TiSn2N4 (I-42d)

TiSn2N4 was modelled from GeSi2N4 (I-42d; itself made from Si3N4 by substitution) by replacing Ge by Ti, then replacing Si by Sn.

Structure relaxed by PBE in the program VASP. Also run on that structure: SCAN (VASP). Relaxed separately: the machine-learned potential PET-MAD-S 1.6.

Computing times, on virtual CPUs of a shared server
Method | k-points | One run
PBE (VASP) | 5×5×5 | 4.2 min on 1 CPU
SCAN (VASP) | 5×5×5 | 6.1 min on 4 CPUs
PET-MAD-S 1.6 | n/a | under 1 s on 1 CPU
One run is the wall time to compute the 14-atom cell from scratch, at fixed geometry with those k-points, plus any analysis of its bands, orbitals and charges, which differs between methods.

In PBE, the valence edge lies off the points of symmetry and was only roughly located, which at times puts the hole mass 10% or more off.

The crystal is tetragonal (I-42d). Its primitive cell in extended XYZ format, in Å:
14
Lattice="3.7291 -3.7291 -3.7187 -3.7291 3.7291 -3.7187 3.7291 3.7291 3.7187" pbc="T T T"
N -2.136 3.87 -2.639
N 3.87 1.593 -0.78
N -0.141 1.593 -1.08
N 0.141 5.865 -1.08
N 1.593 3.588 0.78
N 2.136 0.141 -2.939
N -0.141 2.136 -4.498
N 2.136 3.588 -2.639
Sn 2.729 1.865 0.93
Sn 1 1.865 -2.789
Sn 1.865 4.729 -0.93
Sn 1.865 -1 -4.648
Ti 3.729 0 -1.859
Ti 0 0 0

Ti has 4 N at 1.93 Å; Sn has 4 N at 2.07 Å.

Property | Method and value
Band gap (eV) | PBE gives 1.29, SCAN gives 1.60
Formation energy (eV/atom) | PBE gives −0.184, PET-MAD-S 1.6 gives −0.378
Volume per atom (Å³) | PBE gives 14.77, PET-MAD-S 1.6 gives 14.34
Bulk modulus (GPa) | PET-MAD-S 1.6 gives 141
Harmonic-mean electron mass (m_e) | PBE gives 0.449
Harmonic-mean hole mass (m_e) | PBE gives 1.53

In PBE the gap is nearly direct; the valence edge is mainly N p; the conduction edge is mainly N s and Sn s.

At 0 K, PET-MAD-S 1.6 finds no imaginary vibration at the zone centre.